HfZr3Al4N8 (P-3m1)

This crystal was built from ZrMoN2 (P-3m1; itself made from MoN by substitution) by replacing Mo by Al, then replacing 25% of the Zr by Hf in an ordered pattern.

PBE: plane-wave DFT (VASP), gave the structure
PET-OMat-S: machine-learned potential, relaxed for itself

Computing times, on virtual CPUs of a shared server
Method | k-points | One run
PBE (VASP) | 6×6×6 | 2.7 min on 2 CPUs
PET-OMat-S | n/a | under 1 s on 1 CPU
One run is the wall time to compute the 16-atom cell from scratch, at fixed geometry with those k-points, plus any analysis of its bands, orbitals and charges, which differs between methods.

The density of states is a broadened average over interpolated bands, and can be 20% or more from the value at the Fermi level itself.

data_HfZr3Al4N8
_symmetry_space_group_name_H-M 'P-3m1'
_symmetry_Int_Tables_number 164
_cell_length_a 6.025
_cell_length_b 6.025
_cell_length_c 5.379
_cell_angle_alpha 90
_cell_angle_beta 90
_cell_angle_gamma 120
loop_
_atom_site_label
_atom_site_fract_x
_atom_site_fract_y
_atom_site_fract_z
N1 0.3295 0.1648 0.2201
N2 0.3333 0.6667 0.2114
Hf1 0 0 0.5
Zr1 0 0.5 0.5
Al1 0 0 0
Al2 0 0.5 0

At 0 K, PET-OMat-S finds no imaginary vibration in a supercell of 32 atoms.

Formation energy (eV/atom): PBE gives −1.151, PET-OMat-S gives −1.199
Volume per atom (Å³): PBE gives 10.57, PET-OMat-S gives 10.61
Bulk modulus (GPa): PET-OMat-S gives 227
Density of states within 0.4 eV of E_F (states/eV per atom): PBE gives 0.24

It has no band gap in PBE, and the states at the Fermi level are mainly Zr d and N p.